Relaxed structures: Cd3GeS3Te

Biaxial strain was applied to Cd3GeS3Te in the (001) plane. Positive strain is tensile. Indices refer to the conventional cell of the ordered crystal (Amm2). The atoms and the rest of the lattice relaxed, so that the only stress is the imposed one.

Cd3GeS3Te (Amm2), relaxed in HSE06 (VASP):
{"group": "Amm2", "cell": {"a": 4.164, "b": 9.414, "c": 10.8}, "sites": [["Cd", "2b", 0.5, 0, 0.9137], ["Cd", "4d", 0, 0.2418, 0.1808], ["Ge", "2b", 0.5, 0, 0.514], ["S", "2a", 0, 0, 0.774], ["S", "4e", 0.5, 0.2218, 0.0472], ["Te", "2a", 0, 0, 0.3423]]}

Cd3GeS3Te (Amm2), -1.5% biaxial strain in the (001) plane, relaxed in HSE06 (VASP):
{"group": "Amm2", "cell": {"a": 4.102, "b": 9.272, "c": 11.088}, "sites": [["Cd", "2b", 0.5, 0, 0.9124], ["Cd", "4d", 0, 0.2403, 0.181], ["Ge", "2b", 0.5, 0, 0.5124], ["S", "2a", 0, 0, 0.774], ["S", "4e", 0.5, 0.2193, 0.0481], ["Te", "2a", 0, 0, 0.3431]]}

Cd3GeS3Te (Amm2), -1.5% biaxial strain in the (001) plane, relaxed in PBEsol (VASP):
{"group": "Amm2", "cell": {"a": 4.08, "b": 9.218, "c": 10.702}, "sites": [["Cd", "2b", 0.5, 0, 0.9053], ["Cd", "4d", 0, 0.2324, 0.1818], ["Ge", "2b", 0.5, 0, 0.5264], ["S", "2a", 0, 0, 0.7637], ["S", "4e", 0.5, 0.2186, 0.045], ["Te", "2a", 0, 0, 0.351]]}

Cd3GeS3Te (Amm2), -1.5% biaxial strain in the (001) plane, relaxed in r2SCAN (VASP):
{"group": "Amm2", "cell": {"a": 4.103, "b": 9.295, "c": 11.017}, "sites": [["Cd", "2b", 0.5, 0, 0.9121], ["Cd", "4d", 0, 0.2403, 0.1815], ["Ge", "2b", 0.5, 0, 0.5135], ["S", "2a", 0, 0, 0.7732], ["S", "4e", 0.5, 0.2194, 0.0475], ["Te", "2a", 0, 0, 0.3434]]}

Cd3GeS3Te (Amm2), -3% biaxial strain in the (001) plane, relaxed in HSE06 (VASP):
{"group": "Amm2", "cell": {"a": 4.04, "b": 9.131, "c": 11.371}, "sites": [["Cd", "2b", 0.5, 0, 0.9116], ["Cd", "4d", 0, 0.2393, 0.1812], ["Ge", "2b", 0.5, 0, 0.5104], ["S", "2a", 0, 0, 0.7745], ["S", "4e", 0.5, 0.2169, 0.0489], ["Te", "2a", 0, 0, 0.3434]]}

Cd3GeS3Te (Amm2), -3% biaxial strain in the (001) plane, relaxed in PBEsol (VASP):
{"group": "Amm2", "cell": {"a": 4.018, "b": 9.078, "c": 10.961}, "sites": [["Cd", "2b", 0.5, 0, 0.9033], ["Cd", "4d", 0, 0.2298, 0.1821], ["Ge", "2b", 0.5, 0, 0.5259], ["S", "2a", 0, 0, 0.7628], ["S", "4e", 0.5, 0.2155, 0.0457], ["Te", "2a", 0, 0, 0.3525]]}

Cd3GeS3Te (Amm2), -3% biaxial strain in the (001) plane, relaxed in r2SCAN (VASP):
{"group": "Amm2", "cell": {"a": 4.04, "b": 9.154, "c": 11.307}, "sites": [["Cd", "2b", 0.5, 0, 0.9112], ["Cd", "4d", 0, 0.2391, 0.1817], ["Ge", "2b", 0.5, 0, 0.5114], ["S", "2a", 0, 0, 0.7735], ["S", "4e", 0.5, 0.2169, 0.0484], ["Te", "2a", 0, 0, 0.3438]]}

Cd3GeS3Te (Amm2), -4.5% biaxial strain in the (001) plane, relaxed in HSE06 (VASP):
{"group": "Amm2", "cell": {"a": 3.977, "b": 8.99, "c": 11.655}, "sites": [["Cd", "2b", 0.5, 0, 0.9114], ["Cd", "4d", 0, 0.2385, 0.1814], ["Ge", "2b", 0.5, 0, 0.5077], ["S", "2a", 0, 0, 0.7754], ["S", "4e", 0.5, 0.2147, 0.0498], ["Te", "2a", 0, 0, 0.3431]]}

Cd3GeS3Te (Amm2), -4.5% biaxial strain in the (001) plane, relaxed in PBEsol (VASP):
{"group": "Amm2", "cell": {"a": 3.956, "b": 8.937, "c": 11.222}, "sites": [["Cd", "2b", 0.5, 0, 0.9018], ["Cd", "4d", 0, 0.2276, 0.1824], ["Ge", "2b", 0.5, 0, 0.5248], ["S", "2a", 0, 0, 0.7624], ["S", "4e", 0.5, 0.2123, 0.0463], ["Te", "2a", 0, 0, 0.3536]]}

Cd3GeS3Te (Amm2), -4.5% biaxial strain in the (001) plane, relaxed in r2SCAN (VASP):
{"group": "Amm2", "cell": {"a": 3.978, "b": 9.012, "c": 11.59}, "sites": [["Cd", "2b", 0.5, 0, 0.9104], ["Cd", "4d", 0, 0.2378, 0.1819], ["Ge", "2b", 0.5, 0, 0.5095], ["S", "2a", 0, 0, 0.7738], ["S", "4e", 0.5, 0.2144, 0.0492], ["Te", "2a", 0, 0, 0.3441]]}

Cd3GeS3Te (Amm2), -4.5% biaxial strain in the (001) plane, other dimensions held, relaxed in HSE06 (VASP):
{"group": "Amm2", "cell": {"a": 3.977, "b": 8.99, "c": 10.801}, "sites": [["Cd", "2b", 0.5, 0, 0.9001], ["Cd", "4d", 0, 0.2261, 0.1832], ["Ge", "2b", 0.5, 0, 0.5303], ["S", "2a", 0, 0, 0.7583], ["S", "4e", 0.5, 0.2148, 0.0441], ["Te", "2a", 0, 0, 0.3566]]}

Cd3GeS3Te (Amm2), -4.5% biaxial strain in the (001) plane, other dimensions held, relaxed in PBEsol (VASP):
{"group": "Amm2", "cell": {"a": 3.956, "b": 8.937, "c": 10.446}, "sites": [["Cd", "2b", 0.5, 0, 0.8964], ["Cd", "4d", 0, 0.2215, 0.1839], ["Ge", "2b", 0.5, 0, 0.5404], ["S", "2a", 0, 0, 0.7513], ["S", "4e", 0.5, 0.2162, 0.0413], ["Te", "2a", 0, 0, 0.3616]]}

Cd3GeS3Te (Amm2), -4.5% biaxial strain in the (001) plane, other dimensions held, relaxed in r2SCAN (VASP):
{"group": "Amm2", "cell": {"a": 3.978, "b": 9.012, "c": 10.736}, "sites": [["Cd", "2b", 0.5, 0, 0.9005], ["Cd", "4d", 0, 0.2269, 0.1838], ["Ge", "2b", 0.5, 0, 0.5301], ["S", "2a", 0, 0, 0.7584], ["S", "4e", 0.5, 0.2154, 0.0436], ["Te", "2a", 0, 0, 0.3561]]}
